Crystal record: Ga2SbSe (P4/mmm)

This crystal was modelled from In2SbTe (P4/mmm) by replacing Te by Se, then replacing In by Ga.

How was it computed?
We optimised the atoms and lattice with plane-wave r2SCAN in our DFT code, keeping the symmetry. For comparison we relaxed it with the hybrid HSE06 (our DFT code), PBEsol (our DFT code) and the machine-learned potential MACE-MPA-0.

Computing times, on virtual CPUs of a shared AMD EPYC server
Method | k-points | One run
r2SCAN (our DFT code) | 8×8×6 | 36 s on 1 CPU
r2SCAN (VASP) | 8×8×6 | not given
PBEsol (our DFT code) | 8×8×6 | 28 s on 1 CPU
MS-B86bl (VASP) | 8×8×6 | not given
SCAN (GPAW) | 8×8×6 | not given
HSE06 (our DFT code) | 7×7×5 | 38 s on 2 CPUs
MACE-MPA-0 | n/a | under 1 s on 1 CPU
One run is the wall time to compute the 4-atom cell from scratch, at fixed geometry with those k-points, plus any analysis of its bands, orbitals and charges, which differs between methods.

A machine-learned potential finds that this structure, once disturbed, distorts and gains at least 41 meV per atom. The Fermi velocity is from interpolated bands, which at times puts it 10 to 20% too low. HSE06 tends to make a metal's bands too wide and its moments too large, so a GGA is often nearer to measurement. The density of states is a broadened average over interpolated bands, and can be 20% or more from the value at the Fermi level itself.

Where are the atoms?
The crystal is tetragonal (P4/mmm). Its primitive cell in extended XYZ format, in Å:
4
Lattice="3.9911 0 0 0 3.9911 0 0 0 5.5604" pbc="T T T"
Ga 0 0 0
Ga 1.996 1.996 2.78
Sb 0 0 2.78
Se 1.996 1.996 0

What does the calculation predict?
Property | r2SCAN | HSE06 | PBEsol | MACE-MPA-0
Formation energy (eV/atom) | −0.196 | −0.196 | −0.200 | −0.189
Volume per atom (Å³) | 22.14 | 22.13 | 21.66 | 22.47
Bulk modulus (GPa) | n/a | 66 | 67 | 44
Density of states at E_F (states/eV per atom) | 0.32 | 0.29 | 0.33 | n/a
Shear modulus (GPa) | n/a | 36 | n/a | 26
Debye temperature from elasticity (K) | n/a | 279 | n/a | 240
Highest phonon at Γ (cm⁻¹) | 191 | 166 | 194 | 138
Mean Fermi velocity (10⁵ m/s) | 9.6 | 10.7 | 9.2 | n/a

It has no band gap in r2SCAN, and the states at the Fermi level are mainly Sb p, Ga p and Ga s. It has none in HSE06 either.

What is known of its stability?
At 0 K, r2SCAN finds it unstable, with imaginary vibration at the zone centre (down to 82i cm⁻¹).